Relaxed structures: Hf6Zr2Ti2Se19Cl

A second Cl atom was put on Se sites at different distances from the first, in Cl-doped Hf3ZrTiSe10. All runs used one cell of 30 atoms, in which the atoms and the in-plane lattice relaxed.

A sheet of Hf6Zr2Ti2Se19Cl, relaxed in PBEsol:
30
Lattice="15.9649 -0.0014 0 -0.8436 7.2777 0 0 0 16.228" pbc="T T F"
Se 2.067 0.235 6.45
Se 4.687 6.073 6.437
Se 14.607 1.691 6.536
Se 5.098 2.43 6.451
Se 1.639 3.878 6.468
Se 14.183 5.319 6.54
Se 8.541 1.01 6.616
Se 8.123 4.598 6.614
Se 10.86 6.786 6.612
Cl 11.297 3.147 6.756
Hf 6.349 0.711 8.043
Hf 5.934 4.394 8.04
Hf 0.03 0.01 8.059
Zr 2.986 2.196 8.052
Hf 15.52 3.632 8.093
Zr 2.534 5.814 8.055
Hf 12.573 1.401 8.221
Ti 9.099 2.89 8.215
Hf 12.146 5.143 8.221
Ti 8.824 6.551 8.189
Se 4.263 0.494 9.654
Se 10.412 1.219 9.68
Se 0.836 1.932 9.663
Se 7.168 2.673 9.686
Se 13.424 3.394 9.734
Se 3.836 4.128 9.659
Se 9.995 4.821 9.675
Se 0.419 5.589 9.669
Se 6.768 6.31 9.662
Se 13.025 7.036 9.762

A sheet of Hf3ZrTiSe9Cl, close pair, relaxed in PBEsol:
30
Lattice="15.9054 -0.0181 0 -0.848 7.2634 0 0 0 16.228" pbc="T T F"
Se 2.061 0.236 6.404
Se 1.632 3.873 6.415
Se 14.536 1.668 6.496
Se 5.118 2.42 6.47
Se 14.125 5.287 6.474
Se 4.701 6.078 6.46
Se 8.099 4.577 6.634
Se 10.774 6.743 6.59
Cl 11.201 3.11 6.739
Cl 8.47 1.005 6.777
Hf 0.032 0.013 8.018
Zr 2.949 2.203 8.018
Zr 2.505 5.795 8.024
Hf 6.258 0.717 8.117
Hf 15.457 3.598 8.053
Hf 5.906 4.389 8.094
Hf 12.51 1.369 8.195
Hf 12.148 5.115 8.16
Ti 8.851 6.423 8.241
Ti 9.114 2.966 8.28
Se 0.818 1.926 9.639
Se 0.401 5.577 9.635
Se 4.212 0.494 9.666
Se 10.373 1.197 9.676
Se 7.153 2.666 9.721
Se 13.367 3.374 9.706
Se 3.787 4.117 9.663
Se 9.998 4.8 9.734
Se 6.755 6.315 9.683
Se 12.971 6.996 9.732

A sheet of Hf3ZrTiSe9Cl, middle pair, relaxed in PBEsol:
30
Lattice="15.8825 -0.0089 0 -0.8426 7.2612 0 0 0 16.228" pbc="T T F"
Se 5.069 2.421 6.447
Se 4.622 6.048 6.411
Se 2.052 0.227 6.492
Se 1.625 3.876 6.511
Se 8.493 1.005 6.567
Se 14.536 1.68 6.573
Se 8.078 4.584 6.563
Se 14.111 5.298 6.579
Se 10.829 6.768 6.6
Cl 11.241 3.135 6.732
Hf 6.309 0.666 7.982
Hf 5.885 4.415 7.982
Hf 0.019 0.012 8.113
Zr 2.967 2.189 8.087
Ti 9.19 2.899 8.116
Hf 15.427 3.609 8.146
Zr 2.485 5.797 8.129
Ti 8.769 6.529 8.117
Hf 12.497 1.383 8.251
Hf 12.074 5.132 8.251
Cl 7.148 2.665 9.499
Se 6.717 6.292 9.633
Se 4.295 0.503 9.673
Se 10.309 1.214 9.669
Se 0.84 1.928 9.719
Se 3.87 4.12 9.679
Se 9.896 4.792 9.665
Se 0.407 5.575 9.739
Se 13.329 3.378 9.774
Se 12.931 7.013 9.815

A sheet of Hf3ZrTiSe9Cl, far pair, relaxed in PBEsol:
30
Lattice="15.9224 0.002 0 -0.8398 7.2511 0 0 0 16.228" pbc="T T F"
Se 5.036 2.418 6.413
Se 4.652 6.049 6.427
Se 2.052 0.244 6.487
Se 1.624 3.856 6.499
Se 8.504 0.983 6.581
Se 14.578 1.686 6.575
Se 8.083 4.604 6.582
Se 14.162 5.305 6.572
Se 10.894 6.766 6.583
Cl 11.283 3.141 6.761
Hf 6.282 0.763 7.979
Hf 5.876 4.317 7.976
Zr 2.913 2.179 8.124
Hf 15.493 3.632 8.143
Zr 2.533 5.8 8.09
Ti 8.944 6.548 8.081
Hf -0.816 7.248 8.117
Ti 9.07 2.88 8.15
Hf 12.572 1.416 8.256
Hf 12.137 5.11 8.258
Cl 6.738 6.289 9.468
Se 10.354 1.194 9.65
Se 9.934 4.825 9.65
Se 4.298 0.494 9.679
Se 0.835 1.927 9.743
Se 7.125 2.663 9.651
Se 3.874 4.127 9.681
Se 0.427 5.565 9.729
Se 13.377 3.381 9.797
Se 12.988 7.011 9.812

A sheet of Hf3ZrTiSe10, relaxed in PBEsol:
30
Lattice="15.9927 0.0009 0 -0.844 7.3003 0 0 0 16.228" pbc="T T F"
Se 2.08 0.237 6.527
Se 5.094 2.442 6.503
Se 1.647 3.894 6.526
Se 4.684 6.087 6.502
Se 8.521 0.991 6.586
Se 14.682 1.695 6.551
Se 11.296 3.154 6.575
Se 8.106 4.641 6.589
Se 14.252 5.353 6.552
Se 10.85 6.806 6.581
Hf 15.953 0.002 8.131
Hf 6.394 0.733 8.08
Zr 2.982 2.188 8.105
Ti 9.229 2.916 8.085
Hf 15.551 3.643 8.126
Hf 5.954 4.397 8.084
Hf 12.145 5.098 8.149
Zr 2.534 5.846 8.11
Ti 8.873 6.557 8.147
Hf 12.547 1.461 8.153
Se 10.421 1.208 9.646
Se 9.994 4.859 9.646
Se 4.271 0.499 9.693
Se 0.827 1.949 9.703
Se 7.25 2.685 9.653
Se 13.422 3.405 9.728
Se 3.858 4.142 9.693
Se 0.413 5.592 9.706
Se 6.804 6.337 9.657
Se 13.011 7.051 9.726
